Relaxed structures: Pt2GeSi

Films of Pt2GeSi with (010) faces were cut to different thicknesses. Each has the bulk's composition, and bare surfaces. Indices refer to the conventional cell of the ordered crystal (Pmc21). The in-plane lattice was held at the bulk's, and all atoms relaxed.

The (010) surface of Pt2GeSi (Pmc21), 6.1 Å film, relaxed in PBE:
8
Lattice="5.7439 0 0 0 3.7001 0 0 0 18.2439" pbc="T T F"
Pt 2.974 0 6.94
Ge 4.659 1.85 6.864
Si 0.831 0 7.852
Pt 3.023 1.85 9.048
Pt 0.151 1.85 9.196
Si 3.703 0 10.392
Pt 0.103 0 11.304
Ge 1.788 1.85 11.38

The (010) surface of Pt2GeSi (Pmc21), 18.2 Å film, relaxed in PBE:
24
Lattice="5.7439 0 0 0 3.7001 0 0 0 30.4094" pbc="T T F"
Pt 2.95 0 6.82
Ge 4.698 1.85 6.803
Si 0.893 0 7.94
Pt 2.989 1.85 8.913
Pt 0.083 1.85 9.328
Si 3.949 0 10.105
Ge 1.813 1.85 11.16
Pt 5.694 0 11.74
Pt 2.805 0 12.594
Ge 4.659 1.85 13.121
Si 1.028 0 14.194
Pt 2.904 1.85 14.939
Pt 0.032 1.85 15.47
Si 3.9 0 16.215
Ge 1.787 1.85 17.288
Pt 5.677 0 17.816
Pt 2.822 0 18.67
Ge 4.685 1.85 19.25
Si 1.077 0 20.305
Pt 2.955 1.85 21.081
Pt 0.117 1.85 21.497
Si 3.765 0 22.47
Pt 0.078 0 23.589
Ge 1.826 1.85 23.606
